Relaxed structures: MnAu3

One point defect at a time was put into MnAu3: Mn-on-Au antisite (site 1 of 3); Au vacancy (site 2 of 3); Mn-on-Au antisite (site 3 of 3). The perfect cell has 32 atoms. Its lattice was held, and the atoms relaxed.

MnAu3 (Fmmm), spin-polarized, relaxed in PBEsol:
{"group": "Fmmm", "cell": {"a": 5.704, "b": 5.721, "c": 16.089}, "sites": [["Au", "8e", 0.25, 0.25, 0], ["Au", "8f", 0.25, 0.25, 0.25], ["Au", "8i", 0, 0, 0.3766], ["Mn", "8i", 0, 0, 0.1278]]}

A neutral Mn-on-Au antisite (site 1 of 3) in MnAu3 (Fmmm), 32-atom cell, spin-polarized, relaxed in PBEsol:
32
Lattice="-0.012 8.0792 0 8.0792 -0.012 0 -2.0228 2.0228 -8.0447" pbc="T T T"
Au -0.076 6.084 -8.036
Au 4.098 6.074 -8.036
Au 0.01 4.03 -6.067
Au 4.018 4.029 -6.062
Au -0.088 8.075 -6.086
Au 4.096 8.059 -6.085
Mn 2.016 2.004 -6.012
Mn 6.054 2.007 -5.99
Mn 6.043 6.021 -5.954
Mn 2.017 6.068 -6.01
Au 2.016 8.079 -4.064
Au -0.001 2.019 -4.03
Au 4.033 2.01 -4.03
Au 2.018 4.04 -4.015
Au 6.052 4.031 -4.015
Au 0.002 6.061 -4.046
Au 4.022 6.05 -3.981
Au 6.036 8.068 -3.999
Mn -0.003 4.043 -2.054
Mn -0.005 8.108 -2.091
Au 2.033 2.022 -1.983
Au 6.04 2.021 -1.978
Mn 4.034 4.046 -2.033
Au 1.943 6.071 -1.96
Au 6.126 6.055 -1.958
Mn 4.021 8.061 -2.035
Au -0.003 2.02 0
Au 4.037 2.014 0
Mn -0.009 6.059 0
Au 4.031 6.053 0
Au 6.114 8.046 -0.008
Au 1.94 8.055 -0.009

A neutral Au vacancy (site 2 of 3) in MnAu3 (Fmmm), 32-atom cell, spin-polarized, relaxed in PBEsol:
{"group": "C2", "cell": {"a": 11.443, "b": 11.409, "c": 8.538, "beta": 109.58}, "sites": [["Au", "2a", 0, 0.3704, 0], ["Au", "2a", 0, 0.625, 0], ["Au", "2a", 0, 0.8797, 0], ["Au", "4c", 0.0597, 0.2455, 0.7529], ["Au", "4c", 0.0617, 0.7501, 0.7476], ["Au", "4c", 0.1238, 0.3747, 0.4983], ["Au", "4c", 0.125, 0.1257, 0.5007], ["Au", "4c", 0.1254, 0.8752, 0.4986], ["Au", "4c", 0.1255, 0.6242, 0.5013], ["Au", "4c", 0.1831, 0.0038, 0.2485], ["Au", "4c", 0.1885, 0.5006, 0.2513], ["Au", "4c", 0.2456, 0.125, 0.0015], ["Au", "4c", 0.2496, 0.375, 0.9979], ["Mn", "4c", 0.0638, 0.0016, 0.761], ["Mn", "4c", 0.0644, 0.4991, 0.7568], ["Mn", "4c", 0.1834, 0.2488, 0.24], ["Mn", "4c", 0.1863, 0.7505, 0.2424]]}

A neutral Mn-on-Au antisite (site 3 of 3) in MnAu3 (Fmmm), 32-atom cell, spin-polarized, relaxed in PBEsol:
32
Lattice="-0.012 8.0792 0 8.0792 -0.012 0 -2.0228 2.0228 -8.0447" pbc="T T T"
Au 0.003 2.018 -8.018
Au 2.015 4.03 -8.018
Au 6.046 4.04 -8.028
Au -0.018 6.067 -8.028
Au 4.045 4.046 -6.055
Au 4.051 8.049 -6.077
Au -0.024 8.068 -6.055
Mn 2.028 2.005 -6.003
Mn 6.05 2.005 -6.003
Au -0.03 4.064 -6.034
Mn 2.017 6.063 -6.003
Mn 6.042 6.058 -5.956
Au -0.006 2.026 -4.044
Au 4.041 1.998 -4.046
Au 2.008 4.039 -4.044
Au 4.057 6.05 -3.953
Au 6.051 8.044 -3.953
Au 2.023 8.072 -4.046
Au 6.043 4.058 -3.949
Au -0.037 6.07 -3.949
Mn 3.993 3.993 -2.063
Mn 0.029 8.12 -2.063
Au 2.017 2.017 -1.98
Au 6.054 2.008 -1.991
Mn -0.003 4.036 -2.05
Au 2.014 6.059 -1.991
Mn 6.049 6.051 -1.983
Mn 4.025 8.076 -2.042
Au 6.043 4.05 -0.077
Au 4.054 6.044 -0.067
Au -0.028 6.069 -0.077
Au 6.057 8.047 -0.067
